Relaxed structures: Ge4S3Se5

Films of Ge4S3Se5 with (100) faces were cut to different thicknesses. Each has the bulk's composition, and bare surfaces. Indices refer to the conventional cell of the ordered crystal (C2). On the tetragonal axes of the simpler crystal in which S and Se aren't told apart, (100) is of the type {101}. The in-plane lattice was held at the bulk's, and all atoms relaxed.

The (100) surface of Ge4S3Se5 (C2), 5.1 Å film, relaxed in PBE (GPAW):
12
Lattice="5.9248 0 0 0 11.1081 0 0 0 17.9261" pbc="T T F"
Se 0.682 7.213 6.99
Se 1.205 9.597 7.162
Ge 2.355 0.973 8.446
S 4.609 1.261 8.652
Ge 5.48 10.308 8.812
Se 1.516 3.189 8.963
S 3.891 8.743 8.963
Ge 5.48 7.178 9.114
S 4.609 5.116 9.274
Ge 2.355 5.404 9.48
Se 1.205 7.889 10.764
Se 0.682 10.272 10.936
